Computed properties of NbWMo2Ge4Si4 (P1)

NbWMo2Ge4Si4 was derived from WMoGe2Si2 (Cm; itself made from WSi2 by substitution) by replacing 50% of the W by Nb in an ordered pattern.

We optimised the atoms and lattice with plane-wave PBE in GPAW. For comparison we relaxed it with the machine-learned potential SevenNet-l3i5 and AM05 (VASP).

Computing times, on virtual CPUs of a shared server
Method | k-points | One run
PBE (GPAW) | 8×6×5 | 3.9 min on 8 CPUs
AM05 (VASP) | 8×6×5 | not given
revTPSS (VASP) | 8×6×5 | not given
SevenNet-l3i5 | n/a | under 1 s on 1 CPU
One run is the wall time to compute the 12-atom cell from scratch, at fixed geometry with those k-points, plus any analysis of its bands, orbitals and charges, which differs between methods.

The density of states is a broadened average over interpolated bands, and can be 20% or more from the value at the Fermi level itself.

Triclinic, P1 (No. 1), with a = 4.699 Å, b = 6.575 Å, c = 6.627 Å, α = 104.4°, β = 100.7°, γ = 110.5°
Si (0.011, 0.834, 0.332), (0.010, 0.338, 0.334), (0.504, 0.085, 0.828), (0.503, 0.582, 0.829)
Ge (0.502, 0.917, 0.169), (0.500, 0.418, 0.169), (0.995, 0.166, 0.665), (0.996, 0.665, 0.666)
Mo (0.494, 0.748, 0.502), (0.494, 1/4, 0.502)
Nb (0.996, 0.999, 0.001)
W (0.994, 0.499, 0.002)

Property | Method and value
Formation energy (eV/atom) | PBE gives −0.265, SevenNet-l3i5 gives −0.276, AM05 gives −0.400
Volume per atom (Å³) | PBE gives 14.77, SevenNet-l3i5 gives 14.73, AM05 gives 14.29
Bulk modulus (GPa) | SevenNet-l3i5 gives 196
Density of states within 0.4 eV of E_F (states/eV per atom) | PBE gives 0.28, AM05 gives 0.26

It has no band gap in PBE, and the states at the Fermi level are mainly Mo d, Nb d and W d.

At 0 K, SevenNet-l3i5 finds no imaginary vibration in a supercell of 24 atoms.